Relaxed structures: CaH2

Films of CaH2 with (100) faces were cut to different thicknesses. Each has the bulk's composition, and bare surfaces. The in-plane lattice was held at the bulk's, and all atoms relaxed.

The (100) surface of CaH2 (Pnma), 5.9 Å film, relaxed in PBE:
12
Lattice="3.5715 0 0 0 6.7655 0 0 0 18.5977" pbc="T T F"
H 2.679 5.474 6.807
H 2.679 2.753 6.997
Ca 0.893 4.182 7.633
Ca 2.679 0.705 7.939
H 0.893 6.326 8.445
H 0.893 2.164 9.1
H 2.679 4.601 9.498
H 2.679 0.439 10.152
Ca 0.893 6.06 10.658
Ca 2.679 2.583 10.965
H 0.893 4.012 11.601
H 0.893 1.291 11.791

The (100) surface of CaH2 (Pnma), 8.9 Å film, relaxed in PBE:
18
Lattice="3.5715 0 0 0 6.7655 0 0 0 21.5485" pbc="T T F"
H 2.679 5.496 6.794
H 2.679 2.757 7.024
Ca 0.893 4.211 7.628
Ca 2.679 0.695 7.959
H 0.893 6.34 8.486
H 0.893 2.201 9.101
H 2.679 4.629 9.434
H 2.679 0.509 10.18
Ca 0.893 6.047 10.748
Ca 2.679 2.665 10.801
H 0.893 3.892 11.368
H 0.893 1.246 12.115
H 2.679 5.584 12.448
H 2.679 2.958 13.062
Ca 0.893 4.078 13.59
Ca 2.679 0.828 13.921
H 0.893 6.14 14.525
H 0.893 2.113 14.754

The (100) surface of CaH2 (Pnma), 11.8 Å film, relaxed in PBE:
24
Lattice="3.5715 0 0 0 6.7655 0 0 0 24.4994" pbc="T T F"
H 2.679 5.496 6.796
H 2.679 2.756 7.018
Ca 0.893 4.207 7.619
Ca 2.679 0.699 7.967
H 0.893 6.335 8.484
H 0.893 2.206 9.1
H 2.679 4.621 9.44
H 2.679 0.504 10.192
Ca 0.893 6.011 10.737
Ca 2.679 2.669 10.819
H 0.893 3.871 11.411
H 0.893 1.207 12.1
H 2.679 5.559 12.4
H 2.679 2.894 13.088
Ca 0.893 4.097 13.681
Ca 2.679 0.755 13.762
H 0.893 6.262 14.308
H 0.893 2.144 15.06
H 2.679 4.56 15.399
H 2.679 0.431 16.016
Ca 0.893 6.067 16.532
Ca 2.679 2.558 16.88
H 0.893 4.01 17.482
H 0.893 1.269 17.703

The (100) surface of CaH2 (Pnma), 14.8 Å film, relaxed in PBE:
30
Lattice="3.5715 0 0 0 6.7655 0 0 0 27.4502" pbc="T T F"
H 2.679 5.496 6.797
H 2.679 2.756 7.017
Ca 0.893 4.207 7.62
Ca 2.679 0.7 7.965
H 0.893 6.336 8.481
H 0.893 2.204 9.103
H 2.679 4.621 9.44
H 2.679 0.504 10.189
Ca 0.893 6.016 10.731
Ca 2.679 2.667 10.826
H 0.893 3.877 11.408
H 0.893 1.202 12.101
H 2.679 5.565 12.405
H 2.679 2.898 13.099
Ca 0.893 4.132 13.671
Ca 2.679 0.749 13.779
H 0.893 6.281 14.351
H 0.893 2.182 15.045
H 2.679 4.584 15.349
H 2.679 0.495 16.042
Ca 0.893 6.049 16.624
Ca 2.679 2.633 16.719
H 0.893 3.887 17.261
H 0.893 1.238 18.01
H 2.679 5.587 18.347
H 2.679 2.954 18.969
Ca 0.893 4.083 19.485
Ca 2.679 0.824 19.83
H 0.893 6.139 20.433
H 0.893 2.113 20.654
